Relaxed structures: Sc3Zr2Co2

Hydrostatic pressure was applied to Sc3Zr2Co2. The atoms and the lattice relaxed at each pressure.

Sc3Zr2Co2 (C2/m), relaxed in PBEsol (VASP):
{"group": "C2/m", "cell": {"a": 10.899, "b": 3.242, "c": 8.17, "beta": 114.64}, "sites": [["Co", "4i", 0.18, 0.5, 0.2322], ["Sc", "2a", 0, 0, 0], ["Sc", "4i", 0.1164, 0, 0.4313], ["Zr", "4i", 0.1651, 0.5, 0.8156]]}

Sc3Zr2Co2 (C2/m), at 4 GPa, relaxed in r2SCAN (VASP):
{"group": "C2/m", "cell": {"a": 10.89, "b": 3.216, "c": 8.202, "beta": 114.37}, "sites": [["Co", "4i", 0.1813, 0.5, 0.2324], ["Sc", "2a", 0, 0, 0], ["Sc", "4i", 0.1159, 0, 0.4306], ["Zr", "4i", 0.1631, 0.5, 0.8132]]}

Sc3Zr2Co2 (C2/m), at 4 GPa, relaxed in PBEsol (VASP):
{"group": "C2/m", "cell": {"a": 10.754, "b": 3.198, "c": 8.069, "beta": 114.99}, "sites": [["Co", "4i", 0.1795, 0.5, 0.2329], ["Sc", "2a", 0, 0, 0], ["Sc", "4i", 0.1153, 0, 0.4329], ["Zr", "4i", 0.1628, 0.5, 0.8162]]}

Sc3Zr2Co2 (C2/m), at 8 GPa, relaxed in r2SCAN (VASP):
{"group": "C2/m", "cell": {"a": 10.77, "b": 3.172, "c": 8.117, "beta": 114.73}, "sites": [["Co", "4i", 0.1808, 0.5, 0.2333], ["Sc", "2a", 0, 0, 0], ["Sc", "4i", 0.1149, 0, 0.4324], ["Zr", "4i", 0.1613, 0.5, 0.8142]]}

Sc3Zr2Co2 (C2/m), at 8 GPa, relaxed in PBEsol (VASP):
{"group": "C2/m", "cell": {"a": 10.64, "b": 3.156, "c": 7.986, "beta": 115.29}, "sites": [["Co", "4i", 0.1791, 0.5, 0.2336], ["Sc", "2a", 0, 0, 0], ["Sc", "4i", 0.1144, 0, 0.4344], ["Zr", "4i", 0.161, 0.5, 0.8168]]}

Sc3Zr2Co2 (C2/m), at 12 GPa, relaxed in r2SCAN (VASP):
{"group": "C2/m", "cell": {"a": 10.67, "b": 3.131, "c": 8.047, "beta": 115.1}, "sites": [["Co", "4i", 0.1802, 0.5, 0.2344], ["Sc", "2a", 0, 0, 0], ["Sc", "4i", 0.1141, 0, 0.4342], ["Zr", "4i", 0.1601, 0.5, 0.8154]]}

Sc3Zr2Co2 (C2/m), at 12 GPa, relaxed in PBEsol (VASP):
{"group": "C2/m", "cell": {"a": 10.547, "b": 3.116, "c": 7.916, "beta": 115.54}, "sites": [["Co", "4i", 0.1786, 0.5, 0.2344], ["Sc", "2a", 0, 0, 0], ["Sc", "4i", 0.1137, 0, 0.436], ["Zr", "4i", 0.1595, 0.5, 0.8175]]}
